Relaxed structures: MnCu2Ga

In MnCu2Ga, every Cu atom was replaced by Fe, Pd, Pt or Au. Each began in the structure of MnCu2Ga, and the atoms and the lattice relaxed within its symmetry.

MnCu2Ga (Fm-3m), spin-polarized, relaxed in LDA (VASP):
{"group": "Fm-3m", "cell": {"a": 5.765}, "sites": [["Cu", "8c", 0.25, 0.25, 0.25], ["Ga", "4b", 0, 0, 0.5], ["Mn", "4a", 0, 0, 0]]}

MnCu2Ga (Fm-3m), spin-polarized, relaxed in OFR2 (VASP):
{"group": "Fm-3m", "cell": {"a": 5.857}, "sites": [["Cu", "8c", 0.25, 0.25, 0.25], ["Ga", "4b", 0, 0, 0.5], ["Mn", "4a", 0, 0, 0]]}

MnCu2Ga (Fm-3m), spin-polarized, relaxed in HSE06 (our DFT code):
{"group": "Fm-3m", "cell": {"a": 6.025}, "sites": [["Cu", "8c", 0.25, 0.25, 0.25], ["Ga", "4b", 0, 0, 0.5], ["Mn", "4a", 0, 0, 0]]}

MnCu2Ga (Fm-3m), spin-polarized, relaxed in HSEsol (our DFT code):
{"group": "Fm-3m", "cell": {"a": 5.942}, "sites": [["Cu", "8c", 0.25, 0.25, 0.25], ["Ga", "4b", 0, 0, 0.5], ["Mn", "4a", 0, 0, 0]]}

MnFe2Ga (Fm-3m), spin-polarized, not the ground state, relaxed in LDA (VASP):
{"group": "Fm-3m", "cell": {"a": 5.556}, "sites": [["Fe", "8c", 0.25, 0.25, 0.25], ["Ga", "4b", 0, 0, 0.5], ["Mn", "4a", 0, 0, 0]]}

MnFe2Ga (Fm-3m), spin-polarized, not the ground state, relaxed in OFR2 (VASP):
{"group": "Fm-3m", "cell": {"a": 5.61}, "sites": [["Fe", "8c", 0.25, 0.25, 0.25], ["Ga", "4b", 0, 0, 0.5], ["Mn", "4a", 0, 0, 0]]}

MnFe2Ga (Fm-3m), spin-polarized, not the ground state, relaxed in HSEsol (our DFT code) (doubtful):
{"group": "Fm-3m", "cell": {"a": 5.999}, "sites": [["Fe", "8c", 0.25, 0.25, 0.25], ["Ga", "4b", 0, 0, 0.5], ["Mn", "4a", 0, 0, 0]]}

MnPd2Ga (Fm-3m), spin-polarized, unstable to distortion according to a learned potential, relaxed in HSEsol (our DFT code):
{"group": "Fm-3m", "cell": {"a": 6.136}, "sites": [["Ga", "4b", 0, 0, 0.5], ["Mn", "4a", 0, 0, 0], ["Pd", "8c", 0.25, 0.25, 0.25]]}

MnPt2Ga (Fm-3m), spin-polarized, unstable to distortion according to a learned potential, relaxed in LDA (VASP):
{"group": "Fm-3m", "cell": {"a": 6.084}, "sites": [["Ga", "4b", 0, 0, 0.5], ["Mn", "4a", 0, 0, 0], ["Pt", "8c", 0.25, 0.25, 0.25]]}

MnPt2Ga (Fm-3m), spin-polarized, unstable to distortion according to a learned potential, relaxed in HSE06 (our DFT code):
{"group": "Fm-3m", "cell": {"a": 6.213}, "sites": [["Ga", "4b", 0, 0, 0.5], ["Mn", "4a", 0, 0, 0], ["Pt", "8c", 0.25, 0.25, 0.25]]}

MnPt2Ga (Fm-3m), spin-polarized, unstable to distortion according to a learned potential, relaxed in HSEsol (our DFT code):
{"group": "Fm-3m", "cell": {"a": 6.155}, "sites": [["Ga", "4b", 0, 0, 0.5], ["Mn", "4a", 0, 0, 0], ["Pt", "8c", 0.25, 0.25, 0.25]]}

MnAu2Ga (Fm-3m), spin-polarized, relaxed in LDA (VASP):
{"group": "Fm-3m", "cell": {"a": 6.248}, "sites": [["Au", "8c", 0.25, 0.25, 0.25], ["Ga", "4b", 0, 0, 0.5], ["Mn", "4a", 0, 0, 0]]}

MnAu2Ga (Fm-3m), spin-polarized, relaxed in HSE06 (our DFT code):
{"group": "Fm-3m", "cell": {"a": 6.453}, "sites": [["Au", "8c", 0.25, 0.25, 0.25], ["Ga", "4b", 0, 0, 0.5], ["Mn", "4a", 0, 0, 0]]}

MnAu2Ga (Fm-3m), spin-polarized, relaxed in HSEsol (our DFT code):
{"group": "Fm-3m", "cell": {"a": 6.378}, "sites": [["Au", "8c", 0.25, 0.25, 0.25], ["Ga", "4b", 0, 0, 0.5], ["Mn", "4a", 0, 0, 0]]}

MnAu2Ga (Fm-3m), held on the lattice of MnCu2Ga, spin-polarized, relaxed in r2SCAN (our DFT code):
{"group": "Fm-3m", "cell": {"a": 5.916}, "sites": [["Au", "8c", 0.25, 0.25, 0.25], ["Ga", "4b", 0, 0, 0.5], ["Mn", "4a", 0, 0, 0]]}

MnAu2Ga (Fm-3m), held on the lattice of MnCu2Ga, spin-polarized, relaxed in PBEsol (our DFT code):
{"group": "Fm-3m", "cell": {"a": 5.844}, "sites": [["Au", "8c", 0.25, 0.25, 0.25], ["Ga", "4b", 0, 0, 0.5], ["Mn", "4a", 0, 0, 0]]}

MnAu2Ga (Fm-3m), held on the lattice of MnCu2Ga, spin-polarized, relaxed in LDA (VASP):
{"group": "Fm-3m", "cell": {"a": 5.766}, "sites": [["Au", "8c", 0.25, 0.25, 0.25], ["Ga", "4b", 0, 0, 0.5], ["Mn", "4a", 0, 0, 0]]}

MnAu2Ga (Fm-3m), held on the lattice of MnCu2Ga, spin-polarized, relaxed in OFR2 (VASP):
{"group": "Fm-3m", "cell": {"a": 5.858}, "sites": [["Au", "8c", 0.25, 0.25, 0.25], ["Ga", "4b", 0, 0, 0.5], ["Mn", "4a", 0, 0, 0]]}

MnAu2Ga (Fm-3m), held on the lattice of MnCu2Ga, spin-polarized, relaxed in HSE06 (our DFT code):
{"group": "Fm-3m", "cell": {"a": 6.024}, "sites": [["Au", "8c", 0.25, 0.25, 0.25], ["Ga", "4b", 0, 0, 0.5], ["Mn", "4a", 0, 0, 0]]}

MnAu2Ga (Fm-3m), held on the lattice of MnCu2Ga, spin-polarized, relaxed in HSEsol (our DFT code):
{"group": "Fm-3m", "cell": {"a": 5.942}, "sites": [["Au", "8c", 0.25, 0.25, 0.25], ["Ga", "4b", 0, 0, 0.5], ["Mn", "4a", 0, 0, 0]]}
